Orthorhombic TiIrCoNi from first principles

This crystal was derived from NbRuCoNi (Pmmm; itself made from NbCo3 by substitution) by replacing Ru by Ir, then replacing Nb by Ti.

VASP relaxed the cell in PBEsol, with PBE PAW potentials (Ti_sv, Co, Ni, Ir), a 450 eV cutoff, Gaussian smearing of 0.1 eV. A copy was also relaxed with the machine-learned potential SevenNet-l3i5, TPSS (VASP) and LDA (GPAW).

Computing times, on virtual CPUs of a shared server
Method | k-points | One run
PBEsol (VASP) | 9×10×9 | not given
LDA (GPAW) | 9×10×9 | 3.3 min on 8 CPUs
TPSS (VASP) | 9×10×9 | not given
SevenNet-l3i5 | n/a | under 1 s on 1 CPU
One run is the wall time to compute the 4-atom cell from scratch, at fixed geometry with those k-points, plus any analysis of its bands, orbitals and charges, which differs between methods.

The density of states is a broadened average over interpolated bands, and can be 20% or more from the value at the Fermi level itself. Bulk TiIrCoNi was computed with parallel spins. At its relaxed geometry under PBEsol, the lower of two antiparallel starts ends within 15 meV per magnetic atom, so the true order is left open.

data_TiIrCoNi
_symmetry_space_group_name_H-M 'Pmmm'
_symmetry_Int_Tables_number 47
_cell_length_a 3.634
_cell_length_b 3.664
_cell_length_c 3.668
_cell_angle_alpha 90
_cell_angle_beta 90
_cell_angle_gamma 90
loop_
_atom_site_label
_atom_site_fract_x
_atom_site_fract_y
_atom_site_fract_z
Co1 0.5 0.5 0
Ni1 0 0.5 0.5
Ti1 0 0 0
Ir1 0.5 0 0.5

Property | Method and value
Formation energy (eV/atom) | PBEsol gives −0.518, SevenNet-l3i5 gives −0.475, TPSS gives −0.505, LDA gives −0.537
Spin moment per atom (μB) | PBEsol gives 0.20, TPSS gives 0.28, LDA gives 0.06
Volume per atom (Å³) | PBEsol gives 12.21, SevenNet-l3i5 gives 12.79, TPSS gives 12.46, LDA gives 11.87
Bulk modulus (GPa) | SevenNet-l3i5 gives 193
Density of states at E_F (states/eV per atom) | PBEsol gives 0.86, TPSS gives 0.75, LDA gives 0.93
Highest phonon at Γ (cm⁻¹) | PBEsol gives 266, SevenNet-l3i5 gives 241

It has no band gap in PBEsol, and the states at the Fermi level are mainly Co d, Ir d and Ni d.

At 0 K, PBEsol finds no imaginary vibration at the zone centre.